Relaxed structures: Al2TaNbO8

A uniaxial stress strained Al2TaNbO8 along [100]. Positive strain is tensile. Indices refer to the conventional cell of the ordered crystal (Cm). The atoms and the rest of the lattice relaxed, so that the only stress is the imposed one.

Al2TaNbO8 (Cm), +1% uniaxial strain along [100], relaxed in PBEsol (GPAW):
{"group": "Cm", "cell": {"a": 16.135, "b": 3.598, "c": 4.931, "beta": 90.02}, "sites": [["Al", "2a", 0.2409, 0, 0.4995], ["Al", "2a", 0.2585, 0.5, 0.9968], ["Nb", "2a", 0.088, 0.5, 0.7373], ["O", "2a", 0.0109, 0.5, 0.4028], ["O", "2a", 0.1263, 0, 0.6125], ["O", "2a", 0.1474, 0.5, 0.06], ["O", "2a", 0.237, 0.5, 0.6238], ["O", "2a", 0.2635, 0, 0.124], ["O", "2a", 0.3521, 0, 0.5631], ["O", "2a", 0.374, 0.5, 0.1094], ["O", "2a", 0.4901, 0, 0.9025], ["Ta", "2a", 0.4112, 0, 0.2349]]}

Al2TaNbO8 (Cm), +2% uniaxial strain along [100], relaxed in PBEsol (GPAW):
{"group": "Cm", "cell": {"a": 16.294, "b": 3.584, "c": 4.92, "beta": 90.01}, "sites": [["Al", "2a", 0.2413, 0, 0.5002], ["Al", "2a", 0.2581, 0.5, 0.9976], ["Nb", "2a", 0.0879, 0.5, 0.7376], ["O", "2a", 0.0099, 0.5, 0.4043], ["O", "2a", 0.1267, 0, 0.6108], ["O", "2a", 0.1476, 0.5, 0.059], ["O", "2a", 0.2373, 0.5, 0.6241], ["O", "2a", 0.2631, 0, 0.1243], ["O", "2a", 0.3519, 0, 0.562], ["O", "2a", 0.3737, 0.5, 0.1077], ["O", "2a", 0.4911, 0, 0.904], ["Ta", "2a", 0.4113, 0, 0.2352]]}

Al2TaNbO8 (Cm), +3% uniaxial strain along [100], relaxed in PBEsol (GPAW):
{"group": "Cm", "cell": {"a": 16.454, "b": 3.57, "c": 4.912, "beta": 90.0}, "sites": [["Al", "2a", 0.2417, 0, 0.4993], ["Al", "2a", 0.2576, 0.5, 0.0018], ["Nb", "2a", 0.0878, 0.5, 0.2621], ["O", "2a", 0.0088, 0.5, 0.5942], ["O", "2a", 0.1269, 0, 0.3906], ["O", "2a", 0.1478, 0.5, 0.9424], ["O", "2a", 0.2378, 0.5, 0.3756], ["O", "2a", 0.2627, 0, 0.8754], ["O", "2a", 0.3517, 0, 0.4393], ["O", "2a", 0.3735, 0.5, 0.8937], ["O", "2a", 0.4921, 0, 0.0945], ["Ta", "2a", 0.4115, 0, 0.7645]]}

Al2TaNbO8 (Cm), +3% uniaxial strain along [100], other dimensions held, relaxed in PBEsol (GPAW):
{"group": "Cm", "cell": {"a": 16.454, "b": 3.612, "c": 4.945, "beta": 90.03}, "sites": [["Al", "2a", 0.2414, 0, 0.5003], ["Al", "2a", 0.258, 0.5, 0.9975], ["Nb", "2a", 0.0879, 0.5, 0.738], ["O", "2a", 0.0084, 0.5, 0.4062], ["O", "2a", 0.1268, 0, 0.6125], ["O", "2a", 0.1482, 0.5, 0.0551], ["O", "2a", 0.2377, 0.5, 0.6241], ["O", "2a", 0.2629, 0, 0.1241], ["O", "2a", 0.3514, 0, 0.5581], ["O", "2a", 0.3737, 0.5, 0.1096], ["O", "2a", 0.4925, 0, 0.906], ["Ta", "2a", 0.4112, 0, 0.2354]]}
